Relaxed structures: Ni8PdAuSn2

Hydrostatic pressure was applied to Ni8PdAuSn2. The atoms and the lattice relaxed at each pressure.

Ni8PdAuSn2 (P-1), relaxed in SOGGA (VASP):
{"group": "P-1", "cell": {"a": 4.48, "b": 5.932, "c": 6.459, "alpha": 113.63, "beta": 90.52, "gamma": 104.76}, "sites": [["Au", "1h", 0.5, 0.5, 0.5], ["Ni", "2i", 0.0873, 0.7456, 0.5834], ["Ni", "2i", 0.1591, 0.5013, 0.1704], ["Ni", "2i", 0.3418, 0, 0.3298], ["Ni", "2i", 0.4086, 0.7569, 0.917], ["Pd", "1a", 0, 0, 0], ["Sn", "2i", 0.2466, 0.2463, 0.7542]]}

Ni8PdAuSn2 (P-1), at 2.5 GPa, relaxed in r2SCAN (VASP):
{"group": "P-1", "cell": {"a": 4.496, "b": 5.959, "c": 6.488, "alpha": 113.71, "beta": 90.54, "gamma": 104.74}, "sites": [["Au", "1h", 0.5, 0.5, 0.5], ["Ni", "2i", 0.0875, 0.7462, 0.5829], ["Ni", "2i", 0.159, 0.502, 0.17], ["Ni", "2i", 0.3421, 0.9993, 0.3301], ["Ni", "2i", 0.4082, 0.7564, 0.9175], ["Pd", "1a", 0, 0, 0], ["Sn", "2i", 0.2464, 0.2462, 0.7543]]}

Ni8PdAuSn2 (P-1), at 2.5 GPa, relaxed in PBEsol (VASP):
{"group": "P-1", "cell": {"a": 4.474, "b": 5.93, "c": 6.457, "alpha": 113.7, "beta": 90.55, "gamma": 104.73}, "sites": [["Au", "1h", 0.5, 0.5, 0.5], ["Ni", "2i", 0.0873, 0.7459, 0.5833], ["Ni", "2i", 0.159, 0.5014, 0.1703], ["Ni", "2i", 0.3418, 0.9998, 0.3299], ["Ni", "2i", 0.4085, 0.7569, 0.9172], ["Pd", "1a", 0, 0, 0], ["Sn", "2i", 0.2466, 0.2463, 0.7543]]}

Ni8PdAuSn2 (P-1), at 2.5 GPa, relaxed in SOGGA (VASP):
{"group": "P-1", "cell": {"a": 4.463, "b": 5.909, "c": 6.432, "alpha": 113.65, "beta": 90.56, "gamma": 104.79}, "sites": [["Au", "1h", 0.5, 0.5, 0.5], ["Ni", "2i", 0.0874, 0.7457, 0.5834], ["Ni", "2i", 0.159, 0.5013, 0.1703], ["Ni", "2i", 0.3417, 0.9998, 0.3299], ["Ni", "2i", 0.4086, 0.7569, 0.9171], ["Pd", "1a", 0, 0, 0], ["Sn", "2i", 0.2467, 0.2464, 0.7542]]}

Ni8PdAuSn2 (P-1), at 5 GPa, relaxed in r2SCAN (VASP):
{"group": "P-1", "cell": {"a": 4.48, "b": 5.936, "c": 6.461, "alpha": 113.72, "beta": 90.58, "gamma": 104.78}, "sites": [["Au", "1h", 0.5, 0.5, 0.5], ["Ni", "2i", 0.0877, 0.7463, 0.5829], ["Ni", "2i", 0.159, 0.5021, 0.17], ["Ni", "2i", 0.3419, 0.9991, 0.3302], ["Ni", "2i", 0.4081, 0.7565, 0.9176], ["Pd", "1a", 0, 0, 0], ["Sn", "2i", 0.2465, 0.2463, 0.7543]]}

Ni8PdAuSn2 (P-1), at 5 GPa, relaxed in PBEsol (VASP):
{"group": "P-1", "cell": {"a": 4.459, "b": 5.907, "c": 6.431, "alpha": 113.71, "beta": 90.58, "gamma": 104.76}, "sites": [["Au", "1h", 0.5, 0.5, 0.5], ["Ni", "2i", 0.0875, 0.7459, 0.5833], ["Ni", "2i", 0.159, 0.5015, 0.1702], ["Ni", "2i", 0.3417, 0.9996, 0.33], ["Ni", "2i", 0.4084, 0.7569, 0.9173], ["Pd", "1a", 0, 0, 0], ["Sn", "2i", 0.2467, 0.2464, 0.7543]]}

Ni8PdAuSn2 (P-1), at 5 GPa, relaxed in SOGGA (VASP):
{"group": "P-1", "cell": {"a": 4.448, "b": 5.886, "c": 6.407, "alpha": 113.66, "beta": 90.6, "gamma": 104.81}, "sites": [["Au", "1h", 0.5, 0.5, 0.5], ["Ni", "2i", 0.0876, 0.7458, 0.5833], ["Ni", "2i", 0.159, 0.5014, 0.1702], ["Ni", "2i", 0.3416, 0.9996, 0.33], ["Ni", "2i", 0.4085, 0.7569, 0.9172], ["Pd", "1a", 0, 0, 0], ["Sn", "2i", 0.2468, 0.2465, 0.7541]]}

Ni8PdAuSn2 (P-1), at 7.5 GPa, relaxed in r2SCAN (VASP):
{"group": "P-1", "cell": {"a": 4.465, "b": 5.914, "c": 6.435, "alpha": 113.74, "beta": 90.62, "gamma": 104.81}, "sites": [["Au", "1h", 0.5, 0.5, 0.5], ["Ni", "2i", 0.0879, 0.7463, 0.5828], ["Ni", "2i", 0.159, 0.5022, 0.1699], ["Ni", "2i", 0.3418, 0.999, 0.3302], ["Ni", "2i", 0.408, 0.7565, 0.9177], ["Pd", "1a", 0, 0, 0], ["Sn", "2i", 0.2467, 0.2464, 0.7542]]}

Ni8PdAuSn2 (P-1), at 7.5 GPa, relaxed in PBEsol (VASP):
{"group": "P-1", "cell": {"a": 4.444, "b": 5.885, "c": 6.406, "alpha": 113.72, "beta": 90.62, "gamma": 104.79}, "sites": [["Au", "1h", 0.5, 0.5, 0.5], ["Ni", "2i", 0.0876, 0.746, 0.5832], ["Ni", "2i", 0.159, 0.5016, 0.1701], ["Ni", "2i", 0.3415, 0.9994, 0.3301], ["Ni", "2i", 0.4084, 0.7568, 0.9173], ["Pd", "1a", 0, 0, 0], ["Sn", "2i", 0.2468, 0.2465, 0.7543]]}

Ni8PdAuSn2 (P-1), at 7.5 GPa, relaxed in SOGGA (VASP):
{"group": "P-1", "cell": {"a": 4.434, "b": 5.866, "c": 6.383, "alpha": 113.68, "beta": 90.63, "gamma": 104.84}, "sites": [["Au", "1h", 0.5, 0.5, 0.5], ["Ni", "2i", 0.0877, 0.7459, 0.5833], ["Ni", "2i", 0.159, 0.5015, 0.1701], ["Ni", "2i", 0.3414, 0.9995, 0.3301], ["Ni", "2i", 0.4084, 0.7569, 0.9173], ["Pd", "1a", 0, 0, 0], ["Sn", "2i", 0.2469, 0.2466, 0.7541]]}
